Relaxed structures: PbTiO3

The crystal structure of PbTiO3 was changed from Pm-3m to Pmmm or P4mm. The composition was held, and the atoms and the lattice relaxed within each structure's symmetry.

PbTiO3 (P4mm), relaxed in PBEsol (Quantum ESPRESSO):
{"group": "P4mm", "cell": {"a": 3.873, "c": 4.173}, "sites": [["O", "1b", 0.5, 0.5, 0.0028], ["O", "2c", 0, 0.5, 0.4983], ["Pb", "1a", 0, 0, 0.1129], ["Ti", "1b", 0.5, 0.5, 0.5779]]}

PbTiO3 (P4mm), relaxed in PBE (CP2K) (doubtful: it relaxed to a cell whose proportions differ from the given one's by over 8%):
{"group": "P4mm", "cell": {"a": 3.86, "c": 4.722}, "sites": [["O", "1b", 0.5, 0.5, 0.9676], ["O", "2c", 0, 0.5, 0.4888], ["Pb", "1a", 0, 0, 0.1482], ["Ti", "1b", 0.5, 0.5, 0.5968]]}
